Relaxed structures: Ni2AuAgSn4

Films of Ni2AuAgSn4 with (010) faces were cut to different thicknesses. Each has the bulk's composition, and bare surfaces. Indices refer to the conventional cell of the ordered crystal (C2/m). On the hexagonal axes of the simpler crystal in which Ag and Au aren't told apart, (010) is of the type {11-20}. The in-plane lattice was held at the bulk's, and all atoms relaxed.

The (010) surface of Ni2AuAgSn4 (C2/m), 4.1 Å film, relaxed in r2SCAN:
16
Lattice="10.7369 0.0022 0 -0.0018 7.1227 0 0 0 15.045" pbc="T T F"
Sn 1.557 1.803 5.948
Sn 9.178 5.321 5.948
Sn 7.118 1.78 6.223
Sn 3.617 5.344 6.223
Ag 0 0 7.483
Ni 2.694 0.212 7.503
Ni 2.674 3.35 7.542
Au -0.001 3.561 7.477
Ni 8.061 3.775 7.542
Ni 8.041 6.912 7.503
Au 5.368 0.001 7.568
Ag 5.368 3.562 7.562
Sn 8.986 1.784 8.822
Sn 1.749 5.341 8.822
Sn 3.811 1.759 9.097
Sn 6.924 5.366 9.097

The (010) surface of Ni2AuAgSn4 (C2/m), 4.1 Å film, relaxed in PBEsol:
16
Lattice="10.6432 0.0001 0 -0.0032 7.0766 0 0 0 15.045" pbc="T T F"
Sn 1.509 1.779 5.95
Sn 9.131 5.298 5.95
Sn 7.056 1.766 6.22
Sn 3.584 5.311 6.22
Ag 0 0 7.506
Ni 2.67 0.218 7.512
Ni 2.65 3.32 7.533
Au -0.002 3.538 7.486
Ag 5.32 3.538 7.539
Ni 7.99 3.757 7.533
Ni 7.97 6.858 7.512
Au 5.322 0 7.559
Sn 8.907 1.773 8.825
Sn 1.733 5.304 8.825
Sn 3.811 1.759 9.095
Sn 6.829 5.318 9.095

The (010) surface of Ni2AuAgSn4 (C2/m), 4.1 Å film, relaxed in r2SCAN+rVV10:
16
Lattice="10.6828 0.0024 0 -0.0016 7.0869 0 0 0 15.045" pbc="T T F"
Sn 1.533 1.793 5.938
Sn 9.148 5.296 5.938
Sn 7.096 1.771 6.223
Sn 3.586 5.318 6.223
Ag 0 0 7.495
Ni 2.68 0.229 7.504
Ni 2.66 3.316 7.541
Au -0.001 3.543 7.484
Ni 8.021 3.773 7.541
Ni 8.001 6.861 7.504
Au 5.341 0.001 7.561
Ag 5.341 3.545 7.55
Sn 8.928 1.776 8.822
Sn 1.753 5.313 8.822
Sn 3.808 1.752 9.107
Sn 6.873 5.338 9.107

The (010) surface of Ni2AuAgSn4 (C2/m), 6.1 Å film, relaxed in r2SCAN:
24
Lattice="10.7369 0.0022 0 -0.0018 7.1227 0 0 0 17.0901" pbc="T T F"
Sn 6.956 1.217 6.536
Sn 1.628 1.308 6.54
Ag 5.368 3.562 6.508
Sn 9.108 5.817 6.54
Sn 3.779 5.908 6.536
Ni 8.05 3.515 6.68
Au -0.001 3.561 6.667
Ni 2.685 3.61 6.68
Ag 0 0 8.545
Ni 2.686 0.035 8.545
Au 5.368 0.001 8.545
Sn 3.823 2.34 8.545
Sn 9.154 2.259 8.545
Sn 6.912 4.785 8.545
Sn 1.582 4.866 8.545
Ni 8.049 7.09 8.545
Ni 8.05 3.515 10.41
Au -0.001 3.561 10.423
Ni 2.685 3.61 10.41
Sn 1.628 1.308 10.55
Sn 9.108 5.817 10.55
Sn 6.956 1.217 10.554
Ag 5.368 3.562 10.582
Sn 3.779 5.908 10.554

The (010) surface of Ni2AuAgSn4 (C2/m), 6.1 Å film, relaxed in PBEsol:
24
Lattice="10.6432 0.0001 0 -0.0032 7.0766 0 0 0 17.0901" pbc="T T F"
Sn 6.875 1.215 6.543
Ag 5.32 3.538 6.511
Sn 3.765 5.861 6.543
Sn 1.586 1.283 6.555
Au -0.002 3.538 6.647
Sn 9.054 5.793 6.555
Ni 7.982 3.498 6.678
Ni 2.658 3.579 6.678
Ag 0 0 8.545
Ni 2.669 0.028 8.545
Au 5.322 0 8.545
Sn 3.81 2.333 8.545
Sn 9.097 2.254 8.545
Sn 6.83 4.744 8.545
Sn 1.543 4.822 8.545
Ni 7.971 7.048 8.545
Au -0.002 3.538 10.444
Ni 7.982 3.498 10.412
Ni 2.658 3.579 10.412
Sn 6.875 1.215 10.547
Sn 1.586 1.283 10.535
Sn 9.054 5.793 10.535
Sn 3.765 5.861 10.547
Ag 5.32 3.538 10.579

The (010) surface of Ni2AuAgSn4 (C2/m), 6.1 Å film, relaxed in r2SCAN+rVV10:
24
Lattice="10.6828 0.0024 0 -0.0016 7.0869 0 0 0 17.0901" pbc="T T F"
Sn 6.916 1.202 6.526
Sn 1.616 1.288 6.536
Ag 5.341 3.545 6.512
Sn 9.065 5.801 6.536
Sn 3.765 5.887 6.526
Au -0.001 3.543 6.669
Ni 8.01 3.499 6.673
Ni 2.671 3.591 6.673
Ag 0 0 8.545
Ni 2.674 0.033 8.545
Au 5.341 0.001 8.545
Sn 3.805 2.334 8.545
Sn 9.104 2.254 8.545
Sn 1.577 4.835 8.545
Sn 6.876 4.756 8.545
Ni 8.007 7.057 8.545
Au -0.001 3.543 10.421
Ni 8.01 3.499 10.417
Ni 2.671 3.591 10.417
Sn 6.916 1.202 10.564
Sn 1.616 1.288 10.554
Ag 5.341 3.545 10.579
Sn 9.065 5.801 10.554
Sn 3.765 5.887 10.564

The (010) surface of Ni2AuAgSn4 (C2/m), 8.2 Å film, relaxed in r2SCAN:
32
Lattice="10.7369 0.0022 0 -0.0018 7.1227 0 0 0 19.1351" pbc="T T F"
Sn 7.055 1.185 6.445
Sn 1.718 1.267 6.418
Sn 3.68 5.94 6.445
Sn 9.017 5.858 6.418
Ag 5.368 3.562 6.497
Ni 8.069 3.515 6.631
Au -0.001 3.561 6.631
Ni 2.666 3.61 6.631
Ag 0 0 8.407
Au 5.368 0.001 8.415
Sn 3.796 2.367 8.535
Sn 6.939 4.758 8.535
Ni 2.666 0.013 8.551
Sn 9.17 2.357 8.589
Sn 1.565 4.768 8.589
Ni 8.069 7.112 8.551
Sn 6.934 1.208 10.547
Sn 3.801 5.917 10.547
Sn 1.572 1.195 10.601
Ni 2.702 3.549 10.584
Ni 8.033 3.576 10.584
Sn 9.163 5.93 10.601
Au -0.001 3.561 10.72
Ag 5.368 3.562 10.728
Au 5.368 0.001 12.504
Ni 8.036 0.05 12.504
Ni 2.699 7.075 12.504
Ag 0 0 12.638
Sn 3.649 2.296 12.717
Sn 9.049 2.38 12.69
Sn 1.686 4.745 12.69
Sn 7.086 4.829 12.717

The (010) surface of Ni2AuAgSn4 (C2/m), 8.2 Å film, relaxed in PBEsol:
32
Lattice="10.6432 0.0001 0 -0.0032 7.0766 0 0 0 19.1351" pbc="T T F"
Sn 6.938 1.189 6.471
Sn 1.652 1.255 6.458
Ag 5.32 3.538 6.494
Sn 8.988 5.821 6.458
Sn 3.702 5.887 6.471
Au -0.002 3.538 6.61
Ni 7.995 3.494 6.641
Ni 2.645 3.582 6.641
Ag 0 0 8.434
Ni 2.65 0.013 8.549
Au 5.322 0 8.452
Sn 3.79 2.365 8.544
Sn 6.85 4.712 8.544
Ni 7.99 7.063 8.549
Sn 9.111 2.341 8.587
Sn 1.529 4.736 8.587
Sn 6.852 1.197 10.548
Sn 3.788 5.879 10.548
Sn 1.53 1.173 10.591
Ni 2.67 3.525 10.587
Ni 7.97 3.552 10.587
Sn 9.11 5.904 10.591
Au -0.002 3.538 10.683
Ag 5.32 3.538 10.701
Au 5.322 0 12.525
Ni 7.968 0.044 12.494
Ni 2.672 7.033 12.494
Ag 0 0 12.641
Sn 3.668 2.283 12.677
Sn 9.025 2.349 12.664
Sn 1.615 4.728 12.664
Sn 6.972 4.794 12.677

The (010) surface of Ni2AuAgSn4 (C2/m), 8.2 Å film, relaxed in r2SCAN+rVV10:
32
Lattice="10.6828 0.0024 0 -0.0016 7.0869 0 0 0 19.1351" pbc="T T F"
Sn 1.695 1.254 6.429
Sn 8.987 5.836 6.429
Sn 6.999 1.173 6.451
Ag 5.341 3.545 6.502
Sn 3.682 5.916 6.451
Au -0.001 3.543 6.634
Ni 8.027 3.497 6.634
Ni 2.654 3.593 6.634
Ag 0 0 8.421
Au 5.341 0.001 8.437
Sn 3.782 2.36 8.538
Sn 6.899 4.729 8.538
Ni 2.654 0.013 8.555
Sn 9.127 2.347 8.589
Sn 1.554 4.743 8.589
Ni 8.028 7.076 8.555
Sn 6.896 1.201 10.546
Sn 3.785 5.889 10.546
Sn 1.558 1.185 10.597
Ni 2.687 3.532 10.58
Ni 7.994 3.558 10.58
Sn 9.123 5.905 10.597
Au -0.001 3.543 10.698
Ag 5.341 3.545 10.714
Au 5.341 0.001 12.502
Ni 7.997 0.051 12.501
Ni 2.685 7.039 12.501
Ag 0 0 12.633
Sn 3.646 2.291 12.706
Sn 9.024 2.374 12.684
Sn 1.657 4.715 12.684
Sn 7.035 4.798 12.706

The (010) surface of Ni2AuAgSn4 (C2/m), 10.2 Å film, relaxed in r2SCAN:
40
Lattice="10.7369 0.0022 0 -0.0018 7.1227 0 0 0 21.1801" pbc="T T F"
Sn 6.974 1.209 6.484
Sn 1.631 1.29 6.454
Ag 5.368 3.562 6.481
Sn 9.104 5.835 6.454
Sn 3.761 5.916 6.484
Ni 8.066 3.512 6.617
Au -0.001 3.561 6.629
Ni 2.67 3.613 6.617
Ag 0 0 8.442
Ni 2.67 0.025 8.523
Au 5.368 0.001 8.462
Sn 3.784 2.373 8.517
Sn 6.951 4.752 8.517
Ni 8.065 7.099 8.523
Sn 9.151 2.337 8.566
Sn 1.584 4.788 8.566
Sn 6.909 1.149 10.59
Sn 1.57 1.193 10.59
Au -0.001 3.561 10.59
Ni 2.698 3.574 10.59
Ag 5.368 3.562 10.59
Ni 8.037 3.551 10.59
Sn 9.165 5.932 10.59
Sn 3.826 5.976 10.59
Sn 9.151 2.337 12.614
Sn 1.584 4.788 12.614
Ag 0 0 12.739
Ni 2.67 0.025 12.657
Au 5.368 0.001 12.718
Sn 3.784 2.373 12.663
Sn 6.951 4.752 12.663
Ni 8.065 7.099 12.657
Ni 8.066 3.512 14.563
Au -0.001 3.561 14.551
Ni 2.67 3.613 14.563
Sn 6.974 1.209 14.697
Sn 1.631 1.29 14.727
Ag 5.368 3.562 14.699
Sn 9.104 5.835 14.727
Sn 3.761 5.916 14.697

The (010) surface of Ni2AuAgSn4 (C2/m), 10.2 Å film, relaxed in PBEsol:
40
Lattice="10.6432 0.0001 0 -0.0032 7.0766 0 0 0 21.1801" pbc="T T F"
Sn 6.904 1.209 6.5
Sn 1.599 1.268 6.48
Ag 5.32 3.538 6.494
Sn 9.041 5.809 6.48
Sn 3.736 5.867 6.5
Au -0.002 3.538 6.62
Ni 7.995 3.498 6.628
Ni 2.645 3.579 6.628
Ag 0 0 8.452
Ni 2.653 0.021 8.54
Au 5.322 0 8.465
Sn 3.774 2.363 8.531
Sn 6.866 4.714 8.531
Ni 7.987 7.056 8.54
Sn 9.091 2.325 8.573
Sn 1.549 4.751 8.573
Sn 6.826 1.144 10.59
Sn 1.528 1.17 10.59
Au -0.002 3.538 10.59
Ni 2.671 3.544 10.59
Ag 5.32 3.538 10.59
Ni 7.969 3.533 10.59
Sn 3.814 5.933 10.59
Sn 9.112 5.907 10.59
Ni 2.653 0.021 12.64
Sn 9.091 2.325 12.607
Sn 3.774 2.363 12.649
Sn 6.866 4.714 12.649
Sn 1.549 4.751 12.607
Ni 7.987 7.056 12.64
Ag 0 0 12.728
Au 5.322 0 12.715
Au -0.002 3.538 14.56
Ni 7.995 3.498 14.552
Ni 2.645 3.579 14.552
Sn 6.904 1.209 14.68
Sn 1.599 1.268 14.7
Ag 5.32 3.538 14.687
Sn 9.041 5.809 14.7
Sn 3.736 5.867 14.68

The (010) surface of Ni2AuAgSn4 (C2/m), 10.2 Å film, relaxed in r2SCAN+rVV10:
40
Lattice="10.6828 0.0024 0 -0.0016 7.0869 0 0 0 21.1801" pbc="T T F"
Sn 6.941 1.196 6.487
Sn 1.622 1.271 6.461
Ag 5.341 3.545 6.495
Sn 9.06 5.818 6.461
Sn 3.74 5.894 6.487
Au -0.001 3.543 6.643
Ni 8.025 3.497 6.624
Ni 2.656 3.592 6.624
Ag 0 0 8.449
Ni 2.658 0.024 8.54
Au 5.341 0.001 8.466
Sn 3.77 2.362 8.525
Sn 6.911 4.727 8.525
Ni 8.023 7.066 8.54
Sn 9.106 2.328 8.574
Sn 1.575 4.761 8.574
Sn 6.864 1.143 10.59
Sn 1.55 1.181 10.59
Au -0.001 3.543 10.59
Ag 5.341 3.545 10.59
Ni 7.995 3.537 10.59
Ni 2.686 3.553 10.59
Sn 3.818 5.946 10.59
Sn 9.131 5.908 10.59
Ni 2.658 0.024 12.64
Sn 9.106 2.328 12.607
Sn 1.575 4.761 12.607
Ni 8.023 7.066 12.64
Ag 0 0 12.731
Au 5.341 0.001 12.714
Sn 3.77 2.362 12.655
Sn 6.911 4.727 12.655
Au -0.001 3.543 14.538
Ni 8.025 3.497 14.556
Ni 2.656 3.592 14.556
Sn 6.941 1.196 14.693
Sn 1.622 1.271 14.719
Ag 5.341 3.545 14.685
Sn 9.06 5.818 14.719
Sn 3.74 5.894 14.693
